Crystal record: Bi3SbP4S4 (P1)

Bi3SbP4S4 was built from SbPS (P1) by replacing 75% of the Sb by Bi in an ordered pattern.

How was it computed?
The geometry is from r2SCAN+D3(BJ) (our DFT code, 500 eV cutoff). Single-point runs followed with the hybrid HSE06+D3(BJ) (VASP). Values from rVV10 (our DFT code) follow a separate relaxation.

Computing times, on virtual CPUs of a shared AMD EPYC server
Method | k-points | One run
r2SCAN+D3(BJ) (our DFT code) | 4×4×4 | 2.4 min on 1 CPU
rVV10 (our DFT code) | 4×4×4 | 1.7 min on 1 CPU
LAK (VASP) | 4×4×4 | not given
HSE06+D3(BJ) (VASP) | 3×2×2 | not given
One run is the wall time to compute the 12-atom cell from scratch, at fixed geometry with those k-points, plus any analysis of its bands, orbitals and charges, which differs between methods.

Spin-orbit coupling is left out of the properties listed below, though the crystal holds Bi and Sb. The formation energy's elemental references include orthorhombic P and the S8 molecule.

Where are the atoms?
The crystal is triclinic (P1). Its primitive cell in extended XYZ format, in Å:
12
Lattice="2.3596 5.5483 -0.266 2.2593 -3.1793 -6.1921 -4.4014 2.4048 -6.4764" pbc="T T T"
P 1.264 0.041 -6.262
P -0.858 5.647 -6.497
P -1.688 2.504 -11.05
P 0.599 5.752 -4.807
S 1.421 -0.063 -2.902
S 1.568 2.296 -9.336
S -1.331 2.254 -4.327
S 3.226 2.154 -4.386
Sb -2.082 -0.762 -12.575
Bi 0.212 2.524 -6.383
Bi -1.437 0.61 -8.162
Bi 0.827 3.7 -1.953

What is known of its stability?
At 0 K, r2SCAN+D3(BJ) finds no imaginary vibration at the zone centre. Its r2SCAN+D3(BJ) energy of mixing from SbPS and BiPS in the P1 structure is −10 meV/atom.

What does the calculation predict?
Method | Band gap (eV) | Formation energy (eV/atom) | Volume per atom (Å³) | Bulk modulus (GPa)
r2SCAN+D3(BJ) | 0.82 | −0.117 | 26.53 | n/a
HSE06+D3(BJ) | 1.23 | n/a | n/a | n/a
rVV10 | 0.38 | −0.115 | 27.30 | 22

In r2SCAN+D3(BJ) the gap is indirect; the valence edge is mainly P p and S p.